Computed properties of AuP2I (Pmma)

This crystal was built from AuTe2I (Pmma) by replacing Te by P.

Structure relaxed by PBEsol in the program VASP. Relaxed separately: the machine-learned potential PET-OMat-S.

Computing times, on virtual CPUs of a shared server
Method | k-points | One run
PBEsol (VASP) | 3×9×8 | not given
r2SCAN (GPAW) | 3×9×8 | 3.7 min on 4 CPUs
PET-OMat-S | n/a | under 1 s on 1 CPU
One run is the wall time to compute the 8-atom cell from scratch, at fixed geometry with those k-points, plus any analysis of its bands, orbitals and charges, which differs between methods.

A machine-learned potential finds that this structure, once disturbed, distorts and gains at least 156 meV per atom. The density of states is a broadened average over interpolated bands, and can be 20% or more from the value at the Fermi level itself. The formation energy's elemental references include the I2 molecule and orthorhombic P.

The crystal is orthorhombic (Pmma). Its primitive cell in extended XYZ format, in Å:
8
Lattice="0 12.0622 0 3.6515 0 0 0 0 -4.2638" pbc="T T T"
P 1.826 6.801 -0.739
P 1.826 5.261 -3.525
P 1.826 11.292 -0.739
P 1.826 0.77 -3.525
I 0 3.016 -0.47
I 0 9.047 -3.794
Au 0 6.031 -2.132
Au 0 0 -2.132

At 0 K, PET-OMat-S finds it unstable, with imaginary vibration at the zone centre (down to 43i cm⁻¹). In PBEsol it is unstable against its elements.

Method | Formation energy (eV/atom) | Volume per atom (Å³) | Density of states within 0.4 eV of E_F (states/eV per atom)
PBEsol | 0.041 | 23.48 | 0.51
PET-OMat-S | 0.080 | 25.25 | n/a

It has no band gap in PBEsol, and the states at the Fermi level are mainly I p and P p.